Relaxed structures: CaAl2O4

In CaAl2O4, one Al atom in 8 (site 2 of 2) was replaced by Zr or Hf. All runs used one cell of 28 atoms, in which the atoms and the lattice relaxed.

Zr substituting for Al (site 2 of 2) in CaAl2O4 (P21/m), 1 in 8, spin-polarized, relaxed in HSE06:
28
Lattice="-5.665 3.8671 -0.0071 5.665 3.8671 0.0071 1.3919 -3.8671 -6.973" pbc="T T T"
O 4.915 -0.967 -6.452
O -0.854 -0.967 -6.431
O 2.204 -0.967 -6.404
O 2.109 2.9 -6.432
Al -3.535 0.955 -6.173
Al 2.13 0.979 -6.166
Al 4.891 0.948 -6.059
Al -0.774 0.986 -6.066
O 0.716 0.936 -4.889
O 6.381 0.997 -4.882
O -2.197 0.955 -4.834
O 3.468 0.979 -4.827
Ca 2.065 -0.967 -4.021
Ca 2.186 2.9 -4.014
Ca -0.709 0.856 -3.014
Ca -0.709 4.945 -3.014
O -2.303 2.9 -2.236
O 0.891 2.9 -2.212
O 0.631 -0.967 -2.085
O 3.628 2.9 -2.106
Al -3.609 2.9 -0.883
Zr -0.725 2.9 -0.912
Al 2.221 2.9 -0.878
Al 4.943 2.9 -0.733
O -0.7 0.845 -0.477
O -3.538 4.837 -0.472
O 2.127 4.831 -0.465
O -0.7 4.956 -0.477

Zr substituting for Al (site 2 of 2) in CaAl2O4 (P21/m), 1 in 8, spin-polarized, relaxed in PBEsol:
28
Lattice="-5.6733 3.8519 -0.0021 5.6733 3.8519 0.0021 1.4002 -3.8519 -6.9897" pbc="T T T"
O 4.934 -0.963 -6.464
O -0.83 -0.963 -6.445
O 2.195 -0.963 -6.422
O 2.116 2.889 -6.444
Al -3.535 0.957 -6.175
Al 2.139 0.969 -6.173
Al -0.768 0.975 -6.064
Al 4.905 0.951 -6.062
O 0.73 0.94 -4.892
O 0.73 4.837 -4.892
O -2.2 0.958 -4.832
O 3.474 0.968 -4.829
Ca 2.064 -0.963 -4.027
Ca 2.193 2.889 -4.019
Ca -0.704 0.814 -3.041
Ca -0.704 4.963 -3.041
O -2.305 2.889 -2.242
O 0.888 2.889 -2.22
O 0.635 -0.963 -2.091
O 3.629 2.889 -2.113
Zr -0.73 2.889 -0.95
Al -3.614 2.889 -0.881
Al 2.222 2.889 -0.882
Al 4.949 2.889 -0.741
O -0.7 0.859 -0.489
O -3.542 4.817 -0.469
O 2.132 4.813 -0.467
O -0.7 4.919 -0.489

Zr substituting for Al (site 2 of 2) in CaAl2O4 (P21/m), 1 in 8, spin-polarized, relaxed in r2SCAN:
28
Lattice="-5.6766 3.8564 -0.0025 5.6766 3.8564 0.0025 1.4006 -3.8564 -6.9933" pbc="T T T"
O 4.932 -0.964 -6.473
O 2.121 2.892 -6.451
O -0.841 -0.964 -6.447
O 2.206 -0.964 -6.426
Al -3.536 0.955 -6.185
Al 2.141 0.973 -6.182
Al 4.908 0.947 -6.073
Al -0.769 0.981 -6.075
O 0.727 0.938 -4.902
O 6.403 0.99 -4.9
O -2.196 0.956 -4.847
O 3.481 0.972 -4.844
Ca 2.063 -0.964 -4.032
Ca 2.196 2.892 -4.024
Ca -0.705 0.846 -3.029
Ca -0.705 4.938 -3.029
O -2.315 2.892 -2.24
O 0.895 2.892 -2.221
O 0.632 -0.964 -2.087
O 3.634 2.892 -2.109
Al -3.619 2.892 -0.882
Zr -0.731 2.892 -0.935
Al 2.225 2.892 -0.884
Al 4.952 2.892 -0.739
O -0.701 0.845 -0.476
O -3.545 4.823 -0.469
O 2.131 4.818 -0.467
O -0.701 4.939 -0.476

Zr substituting for Al (site 2 of 2) in CaAl2O4 (P21/m), 1 in 8, spin-polarized, relaxed in r2SCAN+D3(BJ)-ATM:
28
Lattice="-5.6648 3.8457 -0.0034 5.6648 3.8457 0.0034 1.3965 -3.8457 -6.9748" pbc="T T T"
O 4.92 -0.961 -6.452
O -0.84 -0.961 -6.426
O 2.202 -0.961 -6.407
O 2.116 2.884 -6.432
Al -3.529 0.952 -6.168
Al 2.136 0.971 -6.165
Al 4.897 0.943 -6.054
Al -0.768 0.979 -6.058
O 0.725 0.937 -4.886
O 6.389 0.986 -4.883
O -2.193 0.955 -4.832
O 3.472 0.968 -4.829
Ca 2.054 -0.961 -4.021
Ca 2.193 2.884 -4.014
Ca -0.705 0.848 -3.021
Ca -0.705 4.921 -3.021
O -2.309 2.884 -2.238
O 0.892 2.884 -2.219
O 0.63 -0.961 -2.084
O 3.626 2.884 -2.106
Al -3.611 2.884 -0.882
Zr -0.729 2.884 -0.933
Al 2.221 2.884 -0.883
Al 4.942 2.884 -0.738
O -0.7 0.843 -0.475
O -3.538 4.81 -0.472
O 2.127 4.805 -0.469
O -0.7 4.926 -0.475

Hf substituting for Al (site 2 of 2) in CaAl2O4 (P21/m), 1 in 8, spin-polarized, relaxed in HSE06:
28
Lattice="-5.6567 3.8231 0.0087 5.6567 3.8231 -0.0087 1.4094 -3.8231 -7.11" pbc="T T T"
O -0.791 -0.956 -6.597
O 2.168 -0.956 -6.558
O 4.946 -0.956 -6.591
O 2.123 2.867 -6.561
Al -3.509 0.948 -6.274
Al 2.148 0.964 -6.283
Al 4.901 0.94 -6.168
Al -0.755 0.972 -6.16
O 3.467 0.927 -4.952
O 0.752 0.974 -5.013
O 0.752 4.761 -5.013
O -2.19 0.984 -4.944
Ca 2.062 -0.956 -4.102
Ca 2.179 2.867 -4.09
Ca -0.692 0.689 -3.176
Ca 4.964 1.223 -3.185
O -2.28 2.867 -2.229
O 0.867 2.867 -2.209
O 3.6 2.867 -2.081
O -5.005 2.867 -2.04
Hf -0.728 2.867 -0.979
Al -3.601 2.867 -0.858
Al 2.217 2.867 -0.87
Al 4.936 2.867 -0.748
O -0.695 0.889 -0.486
O -0.695 4.845 -0.486
O -3.532 4.785 -0.44
O 2.124 4.773 -0.448

Hf substituting for Al (site 2 of 2) in CaAl2O4 (P21/m), 1 in 8, spin-polarized, relaxed in PBEsol:
28
Lattice="-5.6734 3.8243 0.0051 5.6734 3.8243 -0.0051 1.4091 -3.8243 -7.0547" pbc="T T T"
O -0.795 -0.956 -6.531
O 2.175 -0.956 -6.499
O 4.954 -0.956 -6.53
O 2.121 2.868 -6.505
Al -3.526 0.955 -6.224
Al 2.148 0.957 -6.229
Al 4.914 0.949 -6.114
Al -0.76 0.963 -6.109
O 3.474 0.944 -4.888
O -2.199 0.968 -4.883
O 0.747 0.955 -4.95
O 0.747 4.782 -4.95
Ca 2.069 -0.956 -4.06
Ca 2.181 2.868 -4.052
Ca -0.698 0.723 -3.125
Ca -0.698 5.013 -3.125
O -2.302 2.868 -2.23
O 0.884 2.868 -2.209
O 0.644 -0.956 -2.073
O 3.62 2.868 -2.101
Hf -0.73 2.868 -0.993
Al -3.611 2.868 -0.867
Al 2.223 2.868 -0.876
Al 4.95 2.868 -0.748
O -0.698 0.886 -0.496
O -3.541 4.784 -0.451
O 2.132 4.777 -0.456
O -0.698 4.851 -0.496

Hf substituting for Al (site 2 of 2) in CaAl2O4 (P21/m), 1 in 8, spin-polarized, relaxed in r2SCAN:
28
Lattice="-5.6713 3.8141 0.007 5.6713 3.8141 -0.007 1.4109 -3.8141 -7.0975" pbc="T T T"
O -0.792 -0.954 -6.58
O 4.956 -0.954 -6.577
O 2.172 -0.954 -6.545
O 2.126 2.861 -6.548
Al -3.521 0.95 -6.264
Al 2.151 0.957 -6.271
Al 4.913 0.941 -6.154
Al -0.758 0.966 -6.147
O 0.75 0.963 -4.998
O 0.75 4.758 -4.998
O 3.475 0.932 -4.939
O -2.196 0.975 -4.932
Ca 2.059 -0.954 -4.086
Ca 2.185 2.861 -4.078
Ca -0.698 0.708 -3.155
Ca -0.698 5.014 -3.155
O -2.296 2.861 -2.23
O 0.878 2.861 -2.21
O 3.613 2.861 -2.088
O -5.02 2.861 -2.049
Hf -0.73 2.861 -0.993
Al -3.61 2.861 -0.862
Al 2.223 2.861 -0.875
Al 4.95 2.861 -0.748
O -0.696 0.884 -0.489
O -0.696 4.837 -0.489
O 2.13 4.762 -0.453
O -3.541 4.773 -0.446

Hf substituting for Al (site 2 of 2) in CaAl2O4 (P21/m), 1 in 8, spin-polarized, relaxed in r2SCAN+D3(BJ)-ATM:
28
Lattice="-5.6596 3.8042 0.0087 5.6596 3.8042 -0.0087 1.4101 -3.8042 -7.076" pbc="T T T"
O -0.788 -0.951 -6.554
O 4.947 -0.951 -6.555
O 2.171 -0.951 -6.525
O 2.125 2.853 -6.528
Al 2.149 0.956 -6.251
Al -3.511 0.946 -6.242
Al 4.906 0.937 -6.134
Al -0.754 0.965 -6.126
O 0.752 0.962 -4.98
O 0.752 4.744 -4.98
O 3.471 0.929 -4.921
O -2.189 0.973 -4.913
Ca 2.051 -0.951 -4.074
Ca 2.188 2.853 -4.064
Ca -0.692 0.714 -3.142
Ca -0.692 4.993 -3.142
O -2.293 2.853 -2.227
O 0.874 2.853 -2.209
O 3.604 2.853 -2.084
O -5.011 2.853 -2.047
Hf -0.731 2.853 -0.99
Al -3.603 2.853 -0.862
Al 2.217 2.853 -0.875
Al 4.938 2.853 -0.749
O -0.695 0.88 -0.489
O -0.695 4.826 -0.489
O 2.126 4.751 -0.455
O -3.534 4.76 -0.447
